Relaxed structures: Ta5Nb4Ru

Films of Ta5Nb4Ru were cut with (110) or (101) faces. Each has the bulk's composition, and bare surfaces. Indices refer to the conventional cell of the ordered crystal (P4/mmm). On the cubic axes of the simpler crystal in which Nb and Ru aren't told apart, (110) is of the type {110} and (101) is of the type {510}. The in-plane lattice was held at the bulk's, and all atoms relaxed.

Ta5Nb4Ru (P4/mmm), relaxed in PBEsol:
{"group": "P4/mmm", "cell": {"a": 3.234, "c": 16.358}, "sites": [["Nb", "2h", 0.5, 0.5, 0.1012], ["Nb", "2h", 0.5, 0.5, 0.3034], ["Ru", "1d", 0.5, 0.5, 0.5], ["Ta", "1a", 0, 0, 0], ["Ta", "2g", 0, 0, 0.2041], ["Ta", "2g", 0, 0, 0.4049]]}

The (110) surface of Ta5Nb4Ru (P4/mmm), 9.1 Å film, relaxed in r2SCAN:
40
Lattice="16.5416 0 0 0 4.5998 0 0 0 19.8601" pbc="T T F"
Nb 1.687 0 6.525
Nb 5.046 0 6.469
Nb 11.495 0 6.469
Nb 14.855 0 6.525
Ta 0 2.3 6.594
Ta 3.425 2.3 6.562
Ta 6.75 2.3 6.611
Ta 9.791 2.3 6.611
Ta 13.116 2.3 6.562
Ru 8.271 0 6.781
Ta 0 0 8.751
Ta 3.373 0 8.75
Ta 6.683 0 8.79
Ta 9.859 0 8.79
Ta 13.169 0 8.75
Nb 1.694 2.3 8.755
Nb 5.015 2.3 8.767
Ru 8.271 2.3 8.808
Nb 11.527 2.3 8.767
Nb 14.848 2.3 8.755
Nb 1.694 0 11.105
Nb 5.015 0 11.093
Ru 8.271 0 11.052
Nb 11.527 0 11.093
Nb 14.848 0 11.105
Ta 0 2.3 11.109
Ta 3.373 2.3 11.11
Ta 6.683 2.3 11.07
Ta 9.859 2.3 11.07
Ta 13.169 2.3 11.11
Ru 8.271 2.3 13.079
Ta 6.75 0 13.249
Ta 9.791 0 13.249
Ta 0 0 13.266
Ta 3.425 0 13.298
Ta 13.116 0 13.298
Nb 1.687 2.3 13.335
Nb 14.855 2.3 13.335
Nb 5.046 2.3 13.391
Nb 11.495 2.3 13.391

The (110) surface of Ta5Nb4Ru (P4/mmm), 9.1 Å film, relaxed in PBEsol:
40
Lattice="16.3584 0 0 0 4.5734 0 0 0 19.8601" pbc="T T F"
Nb 1.666 0 6.547
Nb 4.982 0 6.497
Nb 11.376 0 6.497
Nb 14.693 0 6.547
Ta 0 2.287 6.602
Ta 3.372 2.287 6.573
Ta 6.667 2.287 6.622
Ta 9.691 2.287 6.622
Ta 12.987 2.287 6.573
Ru 8.179 0 6.785
Ta 0 0 8.759
Ta 3.334 0 8.759
Ta 6.602 0 8.796
Ta 9.757 0 8.796
Ta 13.025 0 8.759
Nb 1.669 2.287 8.76
Nb 4.954 2.287 8.772
Ru 8.179 2.287 8.814
Nb 11.404 2.287 8.772
Nb 14.69 2.287 8.76
Ru 8.179 0 11.046
Nb 1.669 0 11.1
Nb 4.954 0 11.088
Nb 11.404 0 11.088
Nb 14.69 0 11.1
Ta 0 2.287 11.101
Ta 3.334 2.287 11.101
Ta 6.602 2.287 11.064
Ta 9.757 2.287 11.064
Ta 13.025 2.287 11.101
Ru 8.179 2.287 13.075
Ta 6.667 0 13.238
Ta 9.691 0 13.238
Ta 0 0 13.258
Ta 3.372 0 13.287
Ta 12.987 0 13.287
Nb 1.666 2.287 13.313
Nb 14.693 2.287 13.313
Nb 4.982 2.287 13.363
Nb 11.376 2.287 13.363

The (101) surface of Ta5Nb4Ru (P4/mmm), 9.5 Å film, relaxed in r2SCAN:
30
Lattice="16.8583 0 0 0 3.2525 0 0 0 21.9143" pbc="T T F"
Nb 1.469 1.626 6.611
Ta 9.332 0 6.755
Nb 4.669 1.626 7.231
Ta 12.982 0 7.303
Ta 16.389 0 7.727
Ru 7.843 1.626 7.913
Nb 10.987 1.626 8.309
Ta 2.691 0 8.42
Nb 14.333 1.626 8.948
Ta 5.906 0 9.066
Ta 9.015 0 9.706
Nb 0.727 1.626 9.667
Ta 12.314 0 10.241
Nb 3.967 1.626 10.322
Ta 15.59 0 10.957
Ru 7.161 1.626 10.957
Nb 10.355 1.626 11.592
Ta 2.008 0 11.673
Ta 5.307 0 12.209
Nb 13.595 1.626 12.247
Ta 8.416 0 12.849
Nb 16.847 1.626 12.967
Ta 11.631 0 13.494
Nb 3.335 1.626 13.605
Ru 6.479 1.626 14.001
Ta 14.792 0 14.187
Ta 1.341 0 14.611
Nb 9.653 1.626 14.684
Ta 4.991 0 15.159
Nb 12.853 1.626 15.303

The (101) surface of Ta5Nb4Ru (P4/mmm), 9.5 Å film, relaxed in PBEsol:
30
Lattice="16.675 0 0 0 3.2339 0 0 0 21.9143" pbc="T T F"
Nb 1.454 1.617 6.64
Ta 9.272 0 6.774
Ta 12.839 0 7.311
Nb 4.618 1.617 7.25
Ta 16.202 0 7.745
Ru 7.758 1.617 7.922
Nb 10.872 1.617 8.34
Ta 2.667 0 8.439
Nb 14.181 1.617 8.968
Ta 5.849 0 9.074
Ta 8.924 0 9.713
Nb 0.718 1.617 9.674
Ta 12.182 0 10.245
Nb 3.925 1.617 10.319
Ta 15.421 0 10.957
Ru 7.083 1.617 10.957
Nb 10.242 1.617 11.595
Ta 1.984 0 11.67
Ta 5.243 0 12.201
Nb 13.448 1.617 12.241
Ta 8.317 0 12.84
Nb 16.661 1.617 12.947
Ta 11.5 0 13.476
Nb 3.294 1.617 13.574
Ru 6.409 1.617 13.993
Ta 14.64 0 14.17
Ta 1.327 0 14.603
Nb 9.549 1.617 14.664
Ta 4.895 0 15.14
Nb 12.713 1.617 15.274
